Relaxed structures: GeSi2O6

A uniaxial stress strained GeSi2O6 along [001]. Positive strain is tensile. Indices refer to the conventional cell of the ordered crystal (C2). On the hexagonal axes of the simpler crystal in which Si and Ge aren't told apart, [001] is of the type <0001>. The atoms and the rest of the lattice relaxed, so that the only stress is the imposed one.

GeSi2O6 (C2), -1.5% uniaxial strain along [001], relaxed in PBE (VASP):
{"group": "C2", "cell": {"a": 8.849, "b": 5.016, "c": 5.492, "beta": 90.7}, "sites": [["Ge", "2a", 0, 0.5312, 0], ["O", "4c", 0.0679, 0.3272, 0.7663], ["O", "4c", 0.1432, 0.739, 0.1144], ["O", "4c", 0.2134, 0.9346, 0.5519], ["Si", "4c", 0.2319, 0.2335, 0.6634]]}

GeSi2O6 (C2), -0.75% uniaxial strain along [001], relaxed in PBE (VASP):
{"group": "C2", "cell": {"a": 8.827, "b": 5.011, "c": 5.533, "beta": 90.7}, "sites": [["Ge", "2a", 0, 0.5301, 0], ["O", "4c", 0.068, 0.3271, 0.767], ["O", "4c", 0.143, 0.738, 0.1157], ["O", "4c", 0.2132, 0.9359, 0.5502], ["Si", "4c", 0.2321, 0.234, 0.6632]]}

GeSi2O6 (C2), +0.75% uniaxial strain along [001], relaxed in PBE (VASP):
{"group": "C2", "cell": {"a": 8.789, "b": 4.999, "c": 5.617, "beta": 90.66}, "sites": [["Ge", "2a", 0, 0.5283, 0], ["O", "4c", 0.0685, 0.3268, 0.7689], ["O", "4c", 0.1422, 0.7364, 0.1189], ["O", "4c", 0.213, 0.938, 0.5473], ["Si", "4c", 0.2328, 0.2347, 0.6629]]}

GeSi2O6 (C2), +1.5% uniaxial strain along [001], relaxed in PBE (VASP):
{"group": "C2", "cell": {"a": 8.772, "b": 4.995, "c": 5.659, "beta": 90.66}, "sites": [["Ge", "2a", 0, 0.5272, 0], ["O", "4c", 0.0689, 0.3265, 0.77], ["O", "4c", 0.1417, 0.7354, 0.1205], ["O", "4c", 0.2129, 0.9394, 0.5456], ["Si", "4c", 0.2331, 0.2351, 0.6627]]}

GeSi2O6 (C2), +1.5% uniaxial strain along [001], other dimensions held, relaxed in PBE (VASP):
{"group": "C2", "cell": {"a": 8.809, "b": 5.004, "c": 5.659, "beta": 90.69}, "sites": [["Ge", "2a", 0, 0.5264, 0], ["O", "4c", 0.0702, 0.3258, 0.7714], ["O", "4c", 0.1408, 0.7343, 0.1215], ["O", "4c", 0.2133, 0.9412, 0.5445], ["Si", "4c", 0.2336, 0.2356, 0.6629]]}
